Relaxed structures: InAl3P2As2

In InAl3P2As2, a fraction x of the As atoms was replaced by Sb. Every composition used one cell of 8 atoms with 2 of these sites, and the atoms and the lattice relaxed.

InAl3P2As2 (Amm2), relaxed in MS0 (VASP):
{"group": "Amm2", "cell": {"a": 4.011, "b": 8.068, "c": 11.386}, "sites": [["Al", "2b", 0.5, 0, 0.0039], ["Al", "4d", 0, 0.2498, 0.2456], ["As", "2a", 0, 0, 0.3646], ["As", "2a", 0, 0, 0.8742], ["In", "2b", 0.5, 0, 0.5057], ["P", "4e", 0.5, 0.2382, 0.1302]]}

InAl3P2As2 (Amm2), relaxed in r2SCAN+SOC (our DFT code):
{"group": "Amm2", "cell": {"a": 4.01, "b": 8.048, "c": 11.36}, "sites": [["Al", "2b", 0.5, 0, 0.0041], ["Al", "4d", 0, 0.2495, 0.7459], ["As", "2a", 0, 0, 0.3637], ["As", "2a", 0, 0, 0.8748], ["In", "2b", 0.5, 0, 0.5049], ["P", "4e", 0.5, 0.2392, 0.1303]]}

InAl3P2As2 (Amm2), relaxed in r2SCAN0 (VASP):
{"group": "Amm2", "cell": {"a": 3.984, "b": 8.003, "c": 11.313}, "sites": [["Al", "2b", 0.5, 0, 0.0041], ["Al", "4d", 0, 0.2496, 0.7461], ["As", "2a", 0, 0, 0.3639], ["As", "2a", 0, 0, 0.8749], ["In", "2b", 0.5, 0, 0.5047], ["P", "4e", 0.5, 0.2396, 0.1301]]}

InAl3P2SbAs (Amm2), relaxed in PBEsol (VASP):
{"group": "Amm2", "cell": {"a": 4.068, "b": 8.23, "c": 11.577}, "sites": [["Al", "2b", 0.5, 0, 0.0034], ["Al", "4d", 0, 0.2389, 0.7407], ["As", "2a", 0, 0, 0.8742], ["In", "2b", 0.5, 0, 0.5167], ["P", "4e", 0.5, 0.2378, 0.13], ["Sb", "2a", 0, 0, 0.3641]]}

InAl3P2SbAs (Amm2), relaxed in LDA (our DFT code):
{"group": "Amm2", "cell": {"a": 4.035, "b": 8.158, "c": 11.476}, "sites": [["Al", "2b", 0.5, 0, 0.0033], ["Al", "4d", 0, 0.2388, 0.741], ["As", "2a", 0, 0, 0.8744], ["In", "2b", 0.5, 0, 0.5163], ["P", "4e", 0.5, 0.2381, 0.13], ["Sb", "2a", 0, 0, 0.3639]]}

InAl3P2SbAs (Amm2), relaxed in MS0 (VASP):
{"group": "Amm2", "cell": {"a": 4.079, "b": 8.263, "c": 11.611}, "sites": [["Al", "2b", 0.5, 0, 0.0036], ["Al", "4d", 0, 0.24, 0.7411], ["As", "2a", 0, 0, 0.8739], ["In", "2b", 0.5, 0, 0.515], ["P", "4e", 0.5, 0.2384, 0.1299], ["Sb", "2a", 0, 0, 0.3653]]}

InAl3P2SbAs (Amm2), relaxed in r2SCAN+SOC (our DFT code):
{"group": "Amm2", "cell": {"a": 4.082, "b": 8.246, "c": 11.596}, "sites": [["Al", "2b", 0.5, 0, 0.0028], ["Al", "4d", 0, 0.2401, 0.7413], ["As", "2a", 0, 0, 0.8737], ["In", "2b", 0.5, 0, 0.5162], ["P", "4e", 0.5, 0.2378, 0.1301], ["Sb", "2a", 0, 0, 0.3646]]}

InAl3P2SbAs (Amm2), relaxed in r2SCAN0 (VASP):
{"group": "Amm2", "cell": {"a": 4.055, "b": 8.198, "c": 11.552}, "sites": [["Al", "2b", 0.5, 0, 0.0026], ["Al", "4d", 0, 0.2402, 0.7414], ["As", "2a", 0, 0, 0.8736], ["In", "2b", 0.5, 0, 0.5162], ["P", "4e", 0.5, 0.2381, 0.1298], ["Sb", "2a", 0, 0, 0.3651]]}

InAl3P2Sb2 (Amm2), relaxed in PBEsol (VASP):
{"group": "Amm2", "cell": {"a": 4.159, "b": 8.378, "c": 11.824}, "sites": [["Al", "2b", 0.5, 0, 0.0142], ["Al", "4d", 0, 0.2491, 0.736], ["In", "2b", 0.5, 0, 0.5142], ["P", "4e", 0.5, 0.2397, 0.1297], ["Sb", "2a", 0, 0, 0.3653], ["Sb", "2a", 0, 0, 0.8747]]}

InAl3P2Sb2 (Amm2), relaxed in r2SCAN (our DFT code):
{"group": "Amm2", "cell": {"a": 4.166, "b": 8.4, "c": 11.866}, "sites": [["Al", "2b", 0.5, 0, 0.0135], ["Al", "4d", 0, 0.2498, 0.7366], ["In", "2b", 0.5, 0, 0.5143], ["P", "4e", 0.5, 0.2391, 0.1297], ["Sb", "2a", 0, 0, 0.3653], ["Sb", "2a", 0, 0, 0.8743]]}

InAl3P2Sb2 (Amm2), relaxed in LDA (our DFT code):
{"group": "Amm2", "cell": {"a": 4.125, "b": 8.302, "c": 11.717}, "sites": [["Al", "2b", 0.5, 0, 0.0139], ["Al", "4d", 0, 0.2488, 0.7364], ["In", "2b", 0.5, 0, 0.514], ["P", "4e", 0.5, 0.24, 0.1297], ["Sb", "2a", 0, 0, 0.3652], ["Sb", "2a", 0, 0, 0.8748]]}

InAl3P2Sb2 (Amm2), relaxed in r2SCAN0 (VASP):
{"group": "Amm2", "cell": {"a": 4.139, "b": 8.35, "c": 11.818}, "sites": [["Al", "2b", 0.5, 0, 0.0136], ["Al", "4d", 0, 0.2498, 0.7366], ["In", "2b", 0.5, 0, 0.514], ["P", "4e", 0.5, 0.2397, 0.1295], ["Sb", "2a", 0, 0, 0.3657], ["Sb", "2a", 0, 0, 0.8743]]}
